Relaxed structures: In3GaN4

A uniaxial stress strained In3GaN4 along [0001]. Positive strain is tensile. The atoms and the rest of the lattice relaxed, so that the only stress is the imposed one.

In3GaN4 (P3m1), -1.6% uniaxial strain along [0001], relaxed in PBE (VASP):
{"group": "P3m1", "cell": {"a": 3.508, "c": 11.19}, "sites": [["Ga", "1a", 0, 0, 0.7527], ["In", "1a", 0, 0, 0.2494], ["In", "1b", "1/3", "2/3", 0.5088], ["In", "1b", "1/3", "2/3", 0.9901], ["N", "1a", 0, 0, 0.4432], ["N", "1a", 0, 0, 0.9263], ["N", "1b", "1/3", "2/3", 0.184], ["N", "1b", "1/3", "2/3", 0.7046]]}

In3GaN4 (P3m1), -0.8% uniaxial strain along [0001], relaxed in PBE (VASP):
{"group": "P3m1", "cell": {"a": 3.5, "c": 11.281}, "sites": [["Ga", "1a", 0, 0, 0.7531], ["In", "1a", 0, 0, 0.25], ["In", "1b", "1/3", "2/3", 0.5094], ["In", "1b", "1/3", "2/3", 0.9907], ["N", "1a", 0, 0, 0.4427], ["N", "1a", 0, 0, 0.9257], ["N", "1b", "1/3", "2/3", 0.1835], ["N", "1b", "1/3", "2/3", 0.7041]]}

In3GaN4 (P3m1), +0.8% uniaxial strain along [0001], relaxed in PBE (VASP):
{"group": "P3m1", "cell": {"a": 3.486, "c": 11.463}, "sites": [["Ga", "1a", 0, 0, 0.7539], ["In", "1a", 0, 0, 0.251], ["In", "1b", "1/3", "2/3", 0.5104], ["In", "1b", "1/3", "2/3", 0.9917], ["N", "1a", 0, 0, 0.4417], ["N", "1a", 0, 0, 0.9247], ["N", "1b", "1/3", "2/3", 0.1825], ["N", "1b", "1/3", "2/3", 0.7033]]}

In3GaN4 (P3m1), +1.6% uniaxial strain along [0001], relaxed in PBE (VASP):
{"group": "P3m1", "cell": {"a": 3.479, "c": 11.554}, "sites": [["Ga", "1a", 0, 0, 0.7542], ["In", "1a", 0, 0, 0.2514], ["In", "1b", "1/3", "2/3", 0.5108], ["In", "1b", "1/3", "2/3", 0.9922], ["N", "1a", 0, 0, 0.4413], ["N", "1a", 0, 0, 0.9242], ["N", "1b", "1/3", "2/3", 0.1821], ["N", "1b", "1/3", "2/3", 0.703]]}

In3GaN4 (P3m1), +1.6% uniaxial strain along [0001], relaxed in LAK (VASP):
{"group": "P3m1", "cell": {"a": 3.486, "c": 11.553}, "sites": [["Ga", "1a", 0, 0, 0.7548], ["In", "1a", 0, 0, 0.2507], ["In", "1b", "1/3", "2/3", 0.511], ["In", "1b", "1/3", "2/3", 0.9913], ["N", "1a", 0, 0, 0.4416], ["N", "1a", 0, 0, 0.9244], ["N", "1b", "1/3", "2/3", 0.1818], ["N", "1b", "1/3", "2/3", 0.7036]]}

In3GaN4 (P3m1), +1.6% uniaxial strain along [0001], other dimensions held, relaxed in PBE (VASP):
{"group": "P3m1", "cell": {"a": 3.493, "c": 11.554}, "sites": [["Ga", "1a", 0, 0, 0.7542], ["In", "1a", 0, 0, 0.2512], ["In", "1b", "1/3", "2/3", 0.5105], ["In", "1b", "1/3", "2/3", 0.992], ["N", "1a", 0, 0, 0.4415], ["N", "1a", 0, 0, 0.9245], ["N", "1b", "1/3", "2/3", 0.1823], ["N", "1b", "1/3", "2/3", 0.703]]}
